Trigonal LuNbTe2 from first principles

LuNbTe2 was derived from ScNbTe2 (P-3m1; itself made from ZrTe by substitution) by replacing Sc by Bi, then replacing Bi by Lu.

Method
Structure relaxed by PBE in the program VASP. Also run on that structure: LAK (VASP).

Computing times, on virtual CPUs of a shared server
Method | k-points | One run
PBE (VASP) | 12×12×4 | 2.3 min on 1 CPU
LAK (VASP) | 12×12×4 | 8.5 min on 2 CPUs
One run is the wall time to compute the 4-atom cell from scratch, at fixed geometry with those k-points, plus any analysis of its bands, orbitals and charges, which differs between methods.

The cell's proportions changed by 34% as it relaxed. A machine-learned potential finds that this structure, once disturbed, distorts and gains at least 86 meV per atom. The density of states is a broadened average over interpolated bands, and can be 20% or more from the value at the Fermi level itself. The Fermi velocity is from interpolated bands, which at times puts it 10 to 20% too low.

Structure
The crystal is trigonal (P-3m1). Its primitive cell in extended XYZ format, in Å:
4
Lattice="3.7551 0 0 -1.8776 3.252 0 0 0 7.9163" pbc="T T T"
Lu 0 0 3.958
Nb 0 0 0
Te 0 2.168 1.85
Te 1.878 1.084 6.067

Properties
Property | Method and value
Formation energy (eV/atom) | PBE gives −0.592
Volume per atom (Å³) | PBE gives 24.17
Density of states at E_F (states/eV per atom) | PBE gives 0.46, LAK gives 0.39
Mean Fermi velocity (10⁵ m/s) | PBE gives 3.0, LAK gives 3.2

It has no band gap in PBE, and the states at the Fermi level are mainly Nb d. The machine-learned potential MACE-MPA-0 has no result, as it relaxes the crystal to another structure.